Relaxed structures: Na2LiPSe4

In Na2LiPSe4, every P atom was replaced by As or Sb. Each began in the structure of Na2LiPSe4, and the atoms and the lattice relaxed within its symmetry.

Na2LiPSe4 (I-4), relaxed in HSE06 (VASP):
{"group": "I-4", "cell": {"a": 7.141, "c": 7.83}, "sites": [["Li", "2b", 0, 0, 0.5], ["Na", "2a", 0, 0, 0], ["Na", "2d", 0, 0.5, 0.75], ["P", "2c", 0, 0.5, 0.25], ["Se", "8g", 0.1613, 0.698, 0.4085]]}

Na2LiPSe4 (I-4), relaxed in PBEsol (VASP):
{"group": "I-4", "cell": {"a": 7.127, "c": 7.62}, "sites": [["Li", "2b", 0, 0, 0.5], ["Na", "2a", 0, 0, 0], ["Na", "2d", 0, 0.5, 0.75], ["P", "2c", 0, 0.5, 0.25], ["Se", "8g", 0.1626, 0.7014, 0.4125]]}

Na2LiPSe4 (I-4), relaxed in WC (GPAW):
{"group": "I-4", "cell": {"a": 7.16, "c": 7.593}, "sites": [["Li", "2b", 0, 0, 0.5], ["Na", "2a", 0, 0, 0], ["Na", "2d", 0, 0.5, 0.75], ["P", "2c", 0, 0.5, 0.25], ["Se", "8g", 0.1627, 0.7001, 0.4134]]}

Na2LiPSe4 (I-4), relaxed in LDA (SIESTA):
{"group": "I-4", "cell": {"a": 7.11, "c": 7.395}, "sites": [["Li", "2b", 0, 0, 0.5], ["Na", "2a", 0, 0, 0], ["Na", "2d", 0, 0.5, 0.75], ["P", "2c", 0, 0.5, 0.25], ["Se", "8g", 0.1677, 0.7007, 0.419]]}

Na2LiAsSe4 (I-4), unstable to distortion according to a learned potential, relaxed in HSE06 (VASP):
{"group": "I-4", "cell": {"a": 7.208, "c": 7.986}, "sites": [["As", "2c", 0, 0.5, 0.25], ["Li", "2b", 0, 0, 0.5], ["Na", "2a", 0, 0, 0], ["Na", "2d", 0, 0.5, 0.75], ["Se", "8g", 0.1686, 0.7056, 0.4135]]}

Na2LiAsSe4 (I-4), unstable to distortion according to a learned potential, relaxed in PBEsol (VASP):
{"group": "I-4", "cell": {"a": 7.2, "c": 7.732}, "sites": [["As", "2c", 0, 0.5, 0.25], ["Li", "2b", 0, 0, 0.5], ["Na", "2a", 0, 0, 0], ["Na", "2d", 0, 0.5, 0.75], ["Se", "8g", 0.1698, 0.7098, 0.4189]]}

Na2LiAsSe4 (I-4), unstable to distortion according to a learned potential, relaxed in WC (GPAW):
{"group": "I-4", "cell": {"a": 7.234, "c": 7.694}, "sites": [["As", "2c", 0, 0.5, 0.25], ["Li", "2b", 0, 0, 0.5], ["Na", "2a", 0, 0, 0], ["Na", "2d", 0, 0.5, 0.75], ["Se", "8g", 0.1697, 0.7083, 0.4201]]}

Na2LiSbSe4 (I-4), unstable to distortion according to a learned potential, relaxed in HSE06 (VASP) (doubtful: two programs disagree under PBEsol):
{"group": "I-4", "cell": {"a": 7.102, "c": 8.896}, "sites": [["Li", "2b", 0, 0, 0.5], ["Na", "2a", 0, 0, 0], ["Na", "2d", 0, 0.5, 0.75], ["Sb", "2c", 0, 0.5, 0.25], ["Se", "8g", 0.1876, 0.7236, 0.403]]}

Na2LiSbSe4 (I-4), unstable to distortion according to a learned potential, relaxed in PBEsol (VASP) (doubtful: it relaxed to a cell whose proportions differ from the given one's by over 8%):
{"group": "I-4", "cell": {"a": 7.271, "c": 8.06}, "sites": [["Li", "2b", 0, 0, 0.5], ["Na", "2a", 0, 0, 0], ["Na", "2d", 0, 0.5, 0.75], ["Sb", "2c", 0, 0.5, 0.25], ["Se", "8g", 0.183, 0.7197, 0.4224]]}

Na2LiSbSe4 (I-4), unstable to distortion according to a learned potential, relaxed in WC (GPAW) (doubtful: it relaxed to a cell whose proportions differ from the given one's by over 8%):
{"group": "I-4", "cell": {"a": 7.323, "c": 7.95}, "sites": [["Li", "2b", 0, 0, 0.5], ["Na", "2a", 0, 0, 0], ["Na", "2d", 0, 0.5, 0.75], ["Sb", "2c", 0, 0.5, 0.25], ["Se", "8g", 0.1817, 0.7166, 0.4254]]}

Na2LiSbSe4 (I-4), held on the lattice of Na2LiPSe4, relaxed in HSE06 (VASP):
{"group": "I-4", "cell": {"a": 7.142, "c": 7.829}, "sites": [["Li", "2b", 0, 0, 0.5], ["Na", "2a", 0, 0, 0], ["Na", "2d", 0, 0.5, 0.75], ["Sb", "2c", 0, 0.5, 0.25], ["Se", "8g", 0.1862, 0.7204, 0.4224]]}

Na2LiSbSe4 (I-4), held on the lattice of Na2LiPSe4, relaxed in PBEsol (VASP):
{"group": "I-4", "cell": {"a": 7.128, "c": 7.619}, "sites": [["Li", "2b", 0, 0, 0.5], ["Na", "2a", 0, 0, 0], ["Na", "2d", 0, 0.5, 0.75], ["Sb", "2c", 0, 0.5, 0.25], ["Se", "8g", 0.1882, 0.7241, 0.4278]]}

Na2LiSbSe4 (I-4), held on the lattice of Na2LiPSe4, relaxed in WC (GPAW):
{"group": "I-4", "cell": {"a": 7.159, "c": 7.594}, "sites": [["Li", "2b", 0, 0, 0.5], ["Na", "2a", 0, 0, 0], ["Na", "2d", 0, 0.5, 0.75], ["Sb", "2c", 0, 0.5, 0.25], ["Se", "8g", 0.1873, 0.7218, 0.4288]]}
